Relaxed structures: AuAgTe4

The amount of Se in AuAgTe4 was varied, by putting it in place of one Te atom (4-fold site) in cells of 24 and 12 atoms. In each cell the atoms and the lattice relaxed.

Se substituting for Te (4-fold site) in AuAgTe4 (P2/c), 6.25% Se, relaxed in r2SCAN (VASP):
24
Lattice="-0.0122 -9.1922 -0.0284 8.9633 0.0127 0.0184 3.2771 -4.564 8.4503" pbc="T T T"
Au 8.949 -9.18 0.004
Te 6.982 -6.371 0.335
Te 6.978 -1.799 0.387
Te 5.128 -9.357 1.725
Te 5.136 -4.787 1.747
Ag 3.033 -6.786 2.119
Ag 3.047 -2.181 2.11
Te 0.939 -4.738 2.411
Te 9.923 -9.325 2.499
Te 8.104 -6.384 3.85
Te 8.097 -10.961 3.86
Au 6.085 -9.179 4.226
Au 6.111 -4.589 4.236
Te 4.057 -7.421 4.634
Te 4.119 -2.786 4.59
Se 2.393 -8.896 5.981
Te 11.257 -4.402 5.989
Ag 9.182 -11.558 6.326
Ag 9.23 -7 6.323
Te 7.109 -8.997 6.698
Te 7.086 -4.402 6.727
Te 5.251 -11.955 8.063
Te 5.279 -7.341 8.065
Au 3.257 -9.123 8.366

Se substituting for Te (4-fold site) in AuAgTe4 (P2/c), 6.25% Se, relaxed in PBEsol (VASP):
24
Lattice="-0.0117 -8.7069 -0.0264 8.8037 0.0119 -0.0291 3.1743 -4.3244 8.2997" pbc="T T T"
Au 8.788 -8.695 -0.044
Te 6.871 -6.178 0.346
Te 6.858 -1.847 0.388
Te 4.961 -8.792 1.636
Te 4.983 -4.464 1.671
Ag 2.969 -6.474 2.064
Ag 2.984 -2.125 2.067
Te 0.975 -4.421 2.398
Te 0.978 -8.782 2.466
Te 7.904 -10.531 3.703
Te 7.912 -6.198 3.709
Au 5.959 -8.684 4.118
Au 5.975 -4.345 4.149
Te 3.973 -6.888 4.578
Te 4.037 -2.49 4.556
Se 2.276 -8.487 5.849
Te 10.958 -4.222 5.806
Ag 8.991 -10.874 6.172
Ag 9.044 -6.601 6.169
Te 7.014 -8.604 6.578
Te 6.986 -4.252 6.621
Te 5.105 -11.185 7.857
Te 5.128 -6.81 7.866
Au 3.158 -8.65 8.222

Se substituting for Te (4-fold site) in AuAgTe4 (P2/c), 12.5% Se, relaxed in r2SCAN (VASP):
12
Lattice="-0.0134 -4.5803 -0.0251 -8.9377 -0.0276 -0.0337 -3.2882 -0.0586 -8.4193" pbc="T T T"
Te -5.257 -1.859 -8.086
Te -7.111 -0.267 -6.697
Ag -9.206 -2.267 -6.333
Te -2.339 -0.181 -5.982
Te -4.137 -1.846 -4.591
Au -6.145 -0.065 -4.204
Te -8.184 -2.883 -3.831
Se -9.849 -4.364 -2.497
Ag -2.99 -2.441 -2.151
Te -5.124 -4.452 -1.764
Te -6.951 -2.786 -0.424
Au -8.969 -4.571 -0.115

Se substituting for Te (4-fold site) in AuAgTe4 (P2/c), 12.5% Se, relaxed in PBEsol (VASP):
12
Lattice="-0.0076 -4.337 -0.0249 -8.7892 -0.0154 0.014 -3.1893 -0.0521 -8.2687" pbc="T T T"
Te -5.122 -1.891 -7.88
Te -7.017 -0.179 -6.583
Ag -9.023 -2.186 -6.179
Te -11.001 -0.116 -5.837
Te -4.084 -1.891 -4.54
Au -6.019 -0.041 -4.106
Te -8.011 -2.58 -3.678
Se -9.725 -4.17 -2.427
Ag -2.908 -2.248 -2.115
Te -4.952 -4.302 -1.682
Te -6.833 -2.495 -0.43
Au -8.811 -4.326 -0.066
